Relaxed structures: LaCuO2

Films of LaCuO2 with (11-20) faces were cut to different thicknesses. Each has the bulk's composition, and bare surfaces. The in-plane lattice was held at the bulk's, and all atoms relaxed.

The (11-20) surface of LaCuO2 (R-3m), 3.9 Å film, relaxed in r2SCAN (VASP):
8
Lattice="6.069 -0.0089 0 -2.4273 6.2022 0 0 0 14.9299" pbc="T T F"
O 3.267 2.285 6.591
Cu -1.214 3.101 6.598
O 0.375 3.908 6.591
La 3.035 -0.004 6.832
La 1.821 3.097 8.098
Cu 0 0 8.332
O 1.588 0.807 8.339
O 2.054 5.387 8.339

The (11-20) surface of LaCuO2 (R-3m), 5.8 Å film, relaxed in r2SCAN (VASP):
12
Lattice="6.069 -0.0089 0 -2.4273 6.2022 0 0 0 16.8599" pbc="T T F"
La 3.035 -0.004 6.61
O 3.283 2.228 6.698
Cu -1.214 3.101 6.743
O 0.359 3.966 6.698
Cu 0 0 8.43
O 1.692 0.577 8.43
La 1.821 3.097 8.43
O 1.95 5.616 8.43
Cu -1.214 3.101 10.117
La 3.035 -0.004 10.249
O 3.283 2.228 10.162
O 0.359 3.966 10.162

The (11-20) surface of LaCuO2 (R-3m), 7.7 Å film, relaxed in r2SCAN (VASP):
16
Lattice="6.069 -0.0089 0 -2.4273 6.2022 0 0 0 18.7898" pbc="T T F"
La 3.035 -0.004 6.701
O 3.278 2.255 6.668
Cu -1.214 3.101 6.701
O 0.364 3.938 6.668
La 1.821 3.097 8.296
O 1.685 0.629 8.44
O 1.957 5.564 8.44
Cu 0 0 8.472
Cu -1.214 3.101 10.318
O 3.17 2.463 10.35
O 0.471 3.73 10.35
La 3.035 -0.004 10.494
Cu 0 0 12.088
O 1.578 0.837 12.122
La 1.821 3.097 12.089
O 2.064 5.356 12.122

The (11-20) surface of LaCuO2 (R-3m), 9.6 Å film, relaxed in r2SCAN (VASP):
20
Lattice="6.069 -0.0089 0 -2.4273 6.2022 0 0 0 20.7198" pbc="T T F"
La 3.035 -0.004 6.65
O 3.283 2.243 6.709
Cu -1.214 3.101 6.737
O 0.359 3.95 6.709
Cu 0 0 8.438
O 1.685 0.611 8.417
La 1.821 3.097 8.377
O 1.956 5.583 8.417
La 3.035 -0.004 10.36
O 3.171 2.417 10.36
Cu -1.214 3.101 10.36
O 0.471 3.777 10.36
Cu 0 0 12.282
O 1.685 0.611 12.303
La 1.821 3.097 12.343
O 1.956 5.583 12.303
O 3.283 2.243 14.011
Cu -1.214 3.101 13.982
O 0.359 3.95 14.011
La 3.035 -0.004 14.07

The (11-20) surface of LaCuO2 (R-3m), 9.6 Å film, relaxed in PBE (VASP):
20
Lattice="6.1148 0 0 -2.4365 6.2257 0 0 0 20.7198" pbc="T T F"
La 3.057 0 6.641
O 3.308 2.253 6.683
Cu -1.218 3.113 6.696
O 0.37 3.972 6.683
Cu 0 0 8.419
O 1.699 0.622 8.408
La 1.839 3.113 8.36
O 1.979 5.604 8.408
La 3.057 0 10.36
O 3.195 2.427 10.36
Cu -1.218 3.113 10.36
O 0.483 3.798 10.36
Cu 0 0 12.301
O 1.699 0.622 12.312
O 1.979 5.604 12.312
La 1.839 3.113 12.36
O 3.308 2.253 14.037
Cu -1.218 3.113 14.024
O 0.37 3.972 14.037
La 3.057 0 14.079
